Relaxed structures: TaPd

In TaPd, every Ta atom was replaced by V or Nb. Each began in the structure of TaPd, and the atoms and the lattice relaxed within its symmetry.

VPd (P4/nmm), relaxed in LDA (GPAW):
{"group": "P4/nmm", "origin": 2, "cell": {"a": 3.039, "c": 5.84}, "sites": [["Pd", "2c", 0.25, 0.25, 0.3534], ["V", "2c", 0.25, 0.25, 0.8776]]}

VPd (P4/nmm), relaxed in MS-PBEl (VASP):
{"group": "P4/nmm", "origin": 2, "cell": {"a": 3.081, "c": 5.959}, "sites": [["Pd", "2c", 0.25, 0.25, 0.3522], ["V", "2c", 0.25, 0.25, 0.8738]]}

NbPd (P4/nmm), relaxed in LDA (GPAW):
{"group": "P4/nmm", "origin": 2, "cell": {"a": 3.27, "c": 5.894}, "sites": [["Nb", "2c", 0.25, 0.25, 0.8556], ["Pd", "2c", 0.25, 0.25, 0.3698]]}

VPd (P4/nmm), held on the lattice of TaPd, relaxed in r2SCAN (our DFT code):
{"group": "P4/nmm", "origin": 2, "cell": {"a": 3.288, "c": 6.065}, "sites": [["Pd", "2c", 0.25, 0.25, 0.3473], ["V", "2c", 0.25, 0.25, 0.8727]]}

VPd (P4/nmm), held on the lattice of TaPd, relaxed in PBEsol (our DFT code):
{"group": "P4/nmm", "origin": 2, "cell": {"a": 3.278, "c": 5.997}, "sites": [["Pd", "2c", 0.25, 0.25, 0.349], ["V", "2c", 0.25, 0.25, 0.8723]]}

VPd (P4/nmm), held on the lattice of TaPd, relaxed in LDA (GPAW):
{"group": "P4/nmm", "origin": 2, "cell": {"a": 3.256, "c": 5.934}, "sites": [["Pd", "2c", 0.25, 0.25, 0.3492], ["V", "2c", 0.25, 0.25, 0.8717]]}

VPd (P4/nmm), held on the lattice of TaPd, relaxed in MS-PBEl (VASP):
{"group": "P4/nmm", "origin": 2, "cell": {"a": 3.284, "c": 6.026}, "sites": [["Pd", "2c", 0.25, 0.25, 0.3483], ["V", "2c", 0.25, 0.25, 0.8689]]}
